Relaxed structures: TaPt3

Biaxial strain was applied to TaPt3 in the (001) plane. Positive strain is tensile. The atoms and the rest of the lattice relaxed, so that the only stress is the imposed one.

TaPt3 (Pmmn), -1% biaxial strain in the (001) plane, relaxed in r2SCAN (VASP):
{"group": "Pmmn", "origin": 2, "cell": {"a": 4.544, "b": 5.515, "c": 4.94}, "sites": [["Pt", "2b", 0.25, 0.75, 0.657], ["Pt", "4e", 0.25, 0.0002, 0.165], ["Ta", "2a", 0.25, 0.25, 0.6594]]}

TaPt3 (Pmmn), -1% biaxial strain in the (001) plane, relaxed in PBEsol (VASP):
{"group": "Pmmn", "origin": 2, "cell": {"a": 4.511, "b": 5.485, "c": 4.914}, "sites": [["Pt", "2b", 0.25, 0.75, 0.6585], ["Pt", "4e", 0.25, 0.0003, 0.1649], ["Ta", "2a", 0.25, 0.25, 0.6599]]}

TaPt3 (Pmmn), -2% biaxial strain in the (001) plane, relaxed in r2SCAN (VASP):
{"group": "Pmmn", "origin": 2, "cell": {"a": 4.498, "b": 5.46, "c": 4.99}, "sites": [["Pt", "2b", 0.25, 0.75, 0.655], ["Pt", "4e", 0.25, 0.0004, 0.1637], ["Ta", "2a", 0.25, 0.25, 0.6589]]}

TaPt3 (Pmmn), -2% biaxial strain in the (001) plane, relaxed in PBEsol (VASP):
{"group": "Pmmn", "origin": 2, "cell": {"a": 4.466, "b": 5.429, "c": 4.962}, "sites": [["Pt", "2b", 0.25, 0.75, 0.6567], ["Pt", "4e", 0.25, 0.0006, 0.1635], ["Ta", "2a", 0.25, 0.25, 0.6592]]}

TaPt3 (Pmmn), -3% biaxial strain in the (001) plane, relaxed in r2SCAN (VASP):
{"group": "Pmmn", "origin": 2, "cell": {"a": 4.452, "b": 5.404, "c": 5.045}, "sites": [["Pt", "2b", 0.25, 0.75, 0.6525], ["Pt", "4e", 0.25, 0.0007, 0.1621], ["Ta", "2a", 0.25, 0.25, 0.6583]]}

TaPt3 (Pmmn), -3% biaxial strain in the (001) plane, relaxed in PBEsol (VASP):
{"group": "Pmmn", "origin": 2, "cell": {"a": 4.42, "b": 5.374, "c": 5.016}, "sites": [["Pt", "2b", 0.25, 0.75, 0.6545], ["Pt", "4e", 0.25, 0.0008, 0.1619], ["Ta", "2a", 0.25, 0.25, 0.6584]]}

TaPt3 (Pmmn), -3% biaxial strain in the (001) plane, other dimensions held, relaxed in r2SCAN (VASP):
{"group": "Pmmn", "origin": 2, "cell": {"a": 4.452, "b": 5.404, "c": 4.894}, "sites": [["Pt", "2b", 0.25, 0.75, 0.6574], ["Pt", "4e", 0.25, 0.0004, 0.1636], ["Ta", "2a", 0.25, 0.25, 0.6594]]}

TaPt3 (Pmmn), -3% biaxial strain in the (001) plane, other dimensions held, relaxed in PBEsol (VASP):
{"group": "Pmmn", "origin": 2, "cell": {"a": 4.42, "b": 5.374, "c": 4.869}, "sites": [["Pt", "2b", 0.25, 0.75, 0.6585], ["Pt", "4e", 0.25, 0.0005, 0.1634], ["Ta", "2a", 0.25, 0.25, 0.6596]]}
